NaLaTi2Se6 (Amm2)

This crystal was derived from NaLaTi2O6 (Amm2; itself made from BaTiO3 by substitution) by replacing O by Se.

Method
The geometry is from PBE (VASP, 520 eV cutoff) under symmetry constraints. Values from the machine-learned potential MACE-MPA-0 and rSCAN (VASP) follow a separate relaxation.

Computing times, on virtual CPUs of a shared server
Method | k-points | One run
PBE (VASP) | 3×7×7 | 3.8 min on 2 CPUs
rSCAN (VASP) | 3×7×7 | 2.9 min on 8 CPUs
MACE-MPA-0 | n/a | under 1 s on 1 CPU
One run is the wall time to compute the 10-atom cell from scratch, at fixed geometry with those k-points, plus any analysis of its bands, orbitals and charges, which differs between methods.

A machine-learned potential finds that this structure, once disturbed, distorts and gains at least 130 meV per atom. The density of states is a broadened average over interpolated bands, and can be 20% or more from the value at the Fermi level itself. The orbitals' densities at the program's own Fermi level add up to more than the PBE density of states. Two such values in three are over 10% too low, and some by half.

Structure
The crystal is orthorhombic (Amm2). Its primitive cell in POSCAR format:
NaLaTi2Se6
1.0
0 0 9.8693
3.535 3.6965 0
-3.535 3.6965 0
Se Na Ti La
6 1 2 1
Direct
0.2757 0.9851 0.4695
0.2757 0.4695 0.9851
0 0.4786 0.4786
0.7243 0.9851 0.4695
0.7243 0.4695 0.9851
0.5 0.4388 0.4388
0 0.0732 0.0732
0.2482 0.5194 0.5194
0.7518 0.5194 0.5194
0.5 0.0213 0.0213

Properties
Property | PBE | MACE-MPA-0 | rSCAN
Formation energy (eV/atom) | −1.159 | −1.184 | −1.359
Volume per atom (Å³) | 25.79 | 25.49 | 25.43
Density of states at E_F (states/eV per atom) | 0.14 | n/a | n/a

It has no band gap in PBE, and the states at the Fermi level are mainly Ti d and Se p.

Stability
At 0 K, MACE-MPA-0 finds it unstable, with imaginary vibration at the zone centre (down to 55i cm⁻¹).